Relaxed structures: SiC

In SiC, every Si atom was replaced by Zr, Sn or Ta. Each began in the structure of SiC, and the atoms and the lattice relaxed within its symmetry.

TaC (R3m), relaxed in PBE (Quantum ESPRESSO):
{"group": "R3m", "cell": {"a": 3.421, "c": 41.672}, "sites": [["C", "3a", 0, 0, 0.1333], ["C", "3a", 0, 0, 0.4002], ["C", "3a", 0, 0, 0.6004], ["C", "3a", 0, 0, 0.8668], ["C", "3a", 0, 0, 0.9997], ["Ta", "3a", 0, 0, 0.083], ["Ta", "3a", 0, 0, 0.3505], ["Ta", "3a", 0, 0, 0.5505], ["Ta", "3a", 0, 0, 0.8164], ["Ta", "3a", 0, 0, 0.9493]]}
